Relaxed structures: BN

In BN, every N atom was replaced by P or As. Each began in the structure of BN, and the atoms and the lattice relaxed within its symmetry.

BN (P63mc), relaxed in PBEsol (Quantum ESPRESSO):
{"group": "P6_3mc", "cell": {"a": 2.542, "c": 4.205}, "sites": [["B", "2b", "1/3", "2/3", 0.4997], ["N", "2b", "1/3", "2/3", 0.1253]]}

BN (P63mc), relaxed in revPBE+D3(BJ) (VASP):
{"group": "P6_3mc", "cell": {"a": 2.539, "c": 4.198}, "sites": [["B", "2b", "1/3", "2/3", 0.4997], ["N", "2b", "1/3", "2/3", 0.1253]]}

BN (P63mc), relaxed in rSCAN (VASP):
{"group": "P6_3mc", "cell": {"a": 2.541, "c": 4.202}, "sites": [["B", "2b", "1/3", "2/3", 0.4998], ["N", "2b", "1/3", "2/3", 0.1252]]}

BAs (P63mc), relaxed in PBEsol (Quantum ESPRESSO):
{"group": "P6_3mc", "cell": {"a": 3.363, "c": 5.568}, "sites": [["As", "2b", "1/3", "2/3", 0.1254], ["B", "2b", "1/3", "2/3", 0.4996]]}

BAs (P63mc), relaxed in revPBE+D3(BJ) (VASP):
{"group": "P6_3mc", "cell": {"a": 3.341, "c": 5.534}, "sites": [["As", "2b", "1/3", "2/3", 0.1256], ["B", "2b", "1/3", "2/3", 0.4994]]}

BAs (P63mc), relaxed in rSCAN (VASP):
{"group": "P6_3mc", "cell": {"a": 3.366, "c": 5.576}, "sites": [["As", "2b", "1/3", "2/3", 0.1254], ["B", "2b", "1/3", "2/3", 0.4996]]}
